Orthorhombic Rb4SnPbAs4 from first principles

This crystal was modelled from Rb2SnAs2 (Ibam) by replacing 50% of the Sn by Pb in an ordered pattern.

Method
We optimised the atoms and lattice with plane-wave HSE06 in our DFT code, keeping the symmetry. For comparison we relaxed it with r2SCAN (our DFT code) and the machine-learned potential PET-OMat-S.

Computing times, on virtual CPUs of a shared AMD EPYC server
Method | k-points | One run
HSE06 (our DFT code) | 5×5×5 | 83 s on 8 CPUs
r2SCAN (our DFT code) | 5×5×5 | 2.2 min on 1 CPU
r2SCAN+rVV10 (VASP) | 5×5×5 | not given
DD-r2SCANH (our DFT code) | 3×3×3 | 1.8 min on 2 CPUs
PET-OMat-S | n/a | under 1 s on 1 CPU
One run is the wall time to compute the 10-atom cell from scratch, at fixed geometry with those k-points, plus any analysis of its bands, orbitals and charges, which differs between methods. One run of DD-r2SCANH (our DFT code) leaves out the run for its permittivity.

Spin-orbit coupling is left out of the properties listed below, though the crystal holds Pb.

Structure
The crystal is orthorhombic (I222). Its primitive cell in extended XYZ format, in Å:
10
Lattice="-3.7792 7.0627 3.5523 3.7792 -7.0627 3.5523 3.7792 7.0627 -3.5523" pbc="T T T"
As 1.373 1.464 3.494
As 2.406 5.599 -0.059
As -2.406 5.599 3.611
As 6.186 1.464 0.059
Rb 1.208 5.024 3.559
Rb 2.572 2.039 0.007
Rb 1.208 9.102 -0.007
Rb 2.572 -2.039 3.545
Pb 0 0 5.329
Sn 0 0 1.776

Properties
Band gap (eV): HSE06 gives 1.24, r2SCAN gives 0.91
Formation energy (eV/atom): HSE06 gives −0.406, r2SCAN gives −0.486, PET-OMat-S gives −0.340
Volume per atom (Å³): HSE06 gives 37.93, r2SCAN gives 37.70, PET-OMat-S gives 39.16
Bulk modulus (GPa): PET-OMat-S gives 16

In HSE06 the gap is indirect. Local-orbital optB88-vdW in the program CP2K disagrees on the band gap, giving 0.41 eV. The hybrid DD-r2SCANH in our DFT code disagrees on the band gap, giving 1.63 eV. OFR2 in the program VASP has no result, as it failed a test of convergence.

Stability
At 0 K, HSE06 finds no imaginary vibration at the zone centre.